Relaxed structures: Pd5ZnSe

In Pd5ZnSe, one Se atom in 4 was replaced by S or Cl. All runs used one cell of 28 atoms, in which the atoms and the lattice relaxed.

Pd5ZnSe (P4/mmm), relaxed in r2SCAN:
{"group": "P4/mmm", "cell": {"a": 3.956, "c": 6.995}, "sites": [["Pd", "1a", 0, 0, 0], ["Pd", "4i", 0, 0.5, 0.2711], ["Se", "1b", 0, 0, 0.5], ["Zn", "1c", 0.5, 0.5, 0]]}

Pd5ZnSe (P4/mmm), relaxed in HSE06:
{"group": "P4/mmm", "cell": {"a": 3.967, "c": 6.92}, "sites": [["Pd", "1a", 0, 0, 0], ["Pd", "4i", 0, 0.5, 0.2773], ["Se", "1b", 0, 0, 0.5], ["Zn", "1c", 0.5, 0.5, 0]]}

Pd5ZnSe (P4/mmm), relaxed in HISS:
{"group": "P4/mmm", "cell": {"a": 3.967, "c": 6.884}, "sites": [["Pd", "1a", 0, 0, 0], ["Pd", "4i", 0, 0.5, 0.278], ["Se", "1b", 0, 0, 0.5], ["Zn", "1c", 0.5, 0.5, 0]]}

S substituting for Se in Pd5ZnSe (P4/mmm), 1 in 4, relaxed in r2SCAN:
{"group": "I4/mmm", "cell": {"a": 7.899, "c": 13.874}, "sites": [["Pd", "4d", 0, 0.5, 0.25], ["Pd", "4e", 0, 0, 0.2493], ["Pd", "16n", 0, 0.2468, 0.1109], ["Pd", "16n", 0, 0.2505, 0.3856], ["S", "2a", 0, 0, 0], ["Se", "2b", 0, 0, 0.5], ["Se", "4c", 0, 0.5, 0], ["Zn", "8f", 0.25, 0.25, 0.25]]}

S substituting for Se in Pd5ZnSe (P4/mmm), 1 in 4, relaxed in PBEsol:
{"group": "I4/mmm", "cell": {"a": 7.844, "c": 13.707}, "sites": [["Pd", "4d", 0, 0.5, 0.25], ["Pd", "4e", 0, 0, 0.2493], ["Pd", "16n", 0, 0.2465, 0.1094], ["Pd", "16n", 0, 0.2505, 0.3869], ["S", "2a", 0, 0, 0], ["Se", "2b", 0, 0, 0.5], ["Se", "4c", 0, 0.5, 0], ["Zn", "8f", 0.25, 0.25, 0.25]]}

S substituting for Se in Pd5ZnSe (P4/mmm), 1 in 4, relaxed in HSE06:
{"group": "I4/mmm", "cell": {"a": 7.915, "c": 13.754}, "sites": [["Pd", "4d", 0, 0.5, 0.25], ["Pd", "4e", 0, 0, 0.2497], ["Pd", "16n", 0, 0.2466, 0.1082], ["Pd", "16n", 0, 0.2506, 0.3888], ["S", "2a", 0, 0, 0], ["Se", "2b", 0, 0, 0.5], ["Se", "4c", 0, 0.5, 0], ["Zn", "8f", 0.25, 0.25, 0.25]]}

S substituting for Se in Pd5ZnSe (P4/mmm), 1 in 4, relaxed in HISS:
{"group": "I4/mmm", "cell": {"a": 7.906, "c": 13.708}, "sites": [["Pd", "4d", 0, 0.5, 0.25], ["Pd", "4e", 0, 0, 0.2498], ["Pd", "16n", 0, 0.2466, 0.108], ["Pd", "16n", 0, 0.2507, 0.3892], ["S", "2a", 0, 0, 0], ["Se", "2b", 0, 0, 0.5], ["Se", "4c", 0, 0.5, 0], ["Zn", "8f", 0.25, 0.25, 0.25]]}

Cl substituting for Se in Pd5ZnSe (P4/mmm), 1 in 4, relaxed in r2SCAN:
{"group": "I4/mmm", "cell": {"a": 7.901, "c": 14.092}, "sites": [["Cl", "2a", 0, 0, 0], ["Pd", "4d", 0, 0.5, 0.25], ["Pd", "4e", 0, 0, 0.2513], ["Pd", "16n", 0, 0.2499, 0.3854], ["Pd", "16n", 0, 0.2515, 0.1181], ["Se", "2b", 0, 0, 0.5], ["Se", "4c", 0, 0.5, 0], ["Zn", "8f", 0.25, 0.25, 0.25]]}

Cl substituting for Se in Pd5ZnSe (P4/mmm), 1 in 4, relaxed in PBEsol:
{"group": "I4/mmm", "cell": {"a": 7.834, "c": 13.928}, "sites": [["Cl", "2a", 0, 0, 0], ["Pd", "4d", 0, 0.5, 0.25], ["Pd", "4e", 0, 0, 0.2509], ["Pd", "16n", 0, 0.2499, 0.3865], ["Pd", "16n", 0, 0.2509, 0.1159], ["Se", "2b", 0, 0, 0.5], ["Se", "4c", 0, 0.5, 0], ["Zn", "8f", 0.25, 0.25, 0.25]]}

Cl substituting for Se in Pd5ZnSe (P4/mmm), 1 in 4, relaxed in HSE06:
{"group": "I4/mmm", "cell": {"a": 7.95, "c": 13.841}, "sites": [["Cl", "2a", 0, 0, 0], ["Pd", "4d", 0, 0.5, 0.25], ["Pd", "4e", 0, 0, 0.2511], ["Pd", "16n", 0, 0.2497, 0.3882], ["Pd", "16n", 0, 0.2522, 0.1147], ["Se", "2b", 0, 0, 0.5], ["Se", "4c", 0, 0.5, 0], ["Zn", "8f", 0.25, 0.25, 0.25]]}

Cl substituting for Se in Pd5ZnSe (P4/mmm), 1 in 4, relaxed in HISS:
{"group": "I4/mmm", "cell": {"a": 7.954, "c": 13.77}, "sites": [["Cl", "2a", 0, 0, 0], ["Pd", "4d", 0, 0.5, 0.25], ["Pd", "4e", 0, 0, 0.2512], ["Pd", "16n", 0, 0.2497, 0.3885], ["Pd", "16n", 0, 0.2526, 0.1144], ["Se", "2b", 0, 0, 0.5], ["Se", "4c", 0, 0.5, 0], ["Zn", "8f", 0.25, 0.25, 0.25]]}
